Relaxed structures: Ca

In pure Ca, every Ca atom was replaced by Sr or Pt. Each began in the structure of Ca, and the atoms and the lattice relaxed within its symmetry.

Sr (Fm-3m), relaxed in PBEsol (VASP):
{"group": "Fm-3m", "cell": {"a": 5.919}, "sites": [["Sr", "4a", 0, 0, 0]]}

Sr (Fm-3m), relaxed in SCAN (VASP):
{"group": "Fm-3m", "cell": {"a": 6.081}, "sites": [["Sr", "4a", 0, 0, 0]]}
